Relaxed structures: Ta2Co6B

In Ta2Co6B, the spins of the Co atoms were started parallel, alternating in sign from one plane of Co to the next, or absent. Indices refer to the conventional cell of the ordered crystal (Fm-3m). The atoms, the lattice and the sizes of the moments relaxed in each state.

Ta2Co6B (Fm-3m), spins ferromagnetic, relaxed in PBEsol (GPAW):
{"group": "Fm-3m", "cell": {"a": 7.345}, "sites": [["B", "4a", 0, 0, 0], ["Co", "24e", 0, 0, 0.2605], ["Ta", "8c", 0.25, 0.25, 0.25]]}

Ta2Co6B (Fm-3m), spins ferromagnetic, relaxed in LDA (VASP) (doubtful):
{"group": "Fm-3m", "cell": {"a": 7.271}, "sites": [["B", "4a", 0, 0, 0], ["Co", "24e", 0, 0, 0.2609], ["Ta", "8c", 0.25, 0.25, 0.25]]}

Ta2Co6B (Fm-3m), spins ferromagnetic, relaxed in MS-B86bl (VASP):
{"group": "Fm-3m", "cell": {"a": 7.348}, "sites": [["B", "4a", 0, 0, 0], ["Co", "24e", 0, 0, 0.2604], ["Ta", "8c", 0.25, 0.25, 0.25]]}

Ta2Co6B (Fm-3m), no spin, relaxed in PBEsol (GPAW):
{"group": "Fm-3m", "cell": {"a": 7.344}, "sites": [["B", "4a", 0, 0, 0], ["Co", "24e", 0, 0, 0.2606], ["Ta", "8c", 0.25, 0.25, 0.25]]}

Ta2Co6B (Fm-3m), no spin, relaxed in LDA (VASP):
{"group": "Fm-3m", "cell": {"a": 7.272}, "sites": [["B", "4a", 0, 0, 0], ["Co", "24e", 0, 0, 0.2609], ["Ta", "8c", 0.25, 0.25, 0.25]]}

Ta2Co6B (Fm-3m), no spin, relaxed in MS-B86bl (VASP):
{"group": "Fm-3m", "cell": {"a": 7.345}, "sites": [["B", "4a", 0, 0, 0], ["Co", "24e", 0, 0, 0.2605], ["Ta", "8c", 0.25, 0.25, 0.25]]}
